Relaxed structures: Zn2Cd2SeTe3

Biaxial strain was applied to Zn2Cd2SeTe3 in the (0001) plane. Positive strain is tensile. Indices refer to the conventional cell of the ordered crystal (R3m). The atoms and the rest of the lattice relaxed, so that the only stress is the imposed one.

Zn2Cd2SeTe3 (R3m), relaxed in r2SCAN+D4 (VASP):
{"group": "R3m", "cell": {"a": 4.384, "c": 43.128}, "sites": [["Cd", "3a", 0, 0, 0.2467], ["Cd", "3a", 0, 0, 0.7523], ["Se", "3a", 0, 0, 0.5602], ["Te", "3a", 0, 0, 0.0593], ["Te", "3a", 0, 0, 0.3122], ["Te", "3a", 0, 0, 0.8174], ["Zn", "3a", 0, 0, 0.5035], ["Zn", "3a", 0, 0, 0.9983]]}

Zn2Cd2SeTe3 (R3m), -1.2% biaxial strain in the (0001) plane, relaxed in PBE (Quantum ESPRESSO):
{"group": "R3m", "cell": {"a": 4.398, "c": 44.044}, "sites": [["Cd", "3a", 0, 0, 0.2475], ["Cd", "3a", 0, 0, 0.753], ["Se", "3a", 0, 0, 0.44], ["Te", "3a", 0, 0, 0.183], ["Te", "3a", 0, 0, 0.688], ["Te", "3a", 0, 0, 0.9409], ["Zn", "3a", 0, 0, 0.0014], ["Zn", "3a", 0, 0, 0.4963]]}

Zn2Cd2SeTe3 (R3m), -2.4% biaxial strain in the (0001) plane, relaxed in PBE (Quantum ESPRESSO):
{"group": "R3m", "cell": {"a": 4.344, "c": 44.422}, "sites": [["Cd", "3a", 0, 0, 0.247], ["Cd", "3a", 0, 0, 0.7526], ["Se", "3a", 0, 0, 0.4404], ["Te", "3a", 0, 0, 0.1832], ["Te", "3a", 0, 0, 0.6883], ["Te", "3a", 0, 0, 0.9412], ["Zn", "3a", 0, 0, 0.0012], ["Zn", "3a", 0, 0, 0.4961]]}

Zn2Cd2SeTe3 (R3m), -3.6% biaxial strain in the (0001) plane, relaxed in PBE (Quantum ESPRESSO):
{"group": "R3m", "cell": {"a": 4.291, "c": 44.794}, "sites": [["Cd", "3a", 0, 0, 0.2478], ["Cd", "3a", 0, 0, 0.7533], ["Se", "3a", 0, 0, 0.5593], ["Te", "3a", 0, 0, 0.0584], ["Te", "3a", 0, 0, 0.3115], ["Te", "3a", 0, 0, 0.8165], ["Zn", "3a", 0, 0, 0.5042], ["Zn", "3a", 0, 0, 0.9991]]}

Zn2Cd2SeTe3 (R3m), -3.6% biaxial strain in the (0001) plane, relaxed in r2SCAN+D4 (VASP):
{"group": "R3m", "cell": {"a": 4.226, "c": 44.267}, "sites": [["Cd", "3a", 0, 0, 0.2465], ["Cd", "3a", 0, 0, 0.752], ["Se", "3a", 0, 0, 0.441], ["Te", "3a", 0, 0, 0.1835], ["Te", "3a", 0, 0, 0.6886], ["Te", "3a", 0, 0, 0.9418], ["Zn", "3a", 0, 0, 0.0008], ["Zn", "3a", 0, 0, 0.4959]]}

Zn2Cd2SeTe3 (R3m), -3.6% biaxial strain in the (0001) plane, other dimensions held, relaxed in PBE (Quantum ESPRESSO) (doubtful):
{"group": "R3m", "cell": {"a": 4.291, "c": 43.718}, "sites": [["Cd", "3a", 0, 0, 0.2474], ["Cd", "3a", 0, 0, 0.7531], ["Se", "3a", 0, 0, 0.5597], ["Te", "3a", 0, 0, 0.0586], ["Te", "3a", 0, 0, 0.3117], ["Te", "3a", 0, 0, 0.8169], ["Zn", "3a", 0, 0, 0.5038], ["Zn", "3a", 0, 0, 0.9987]]}
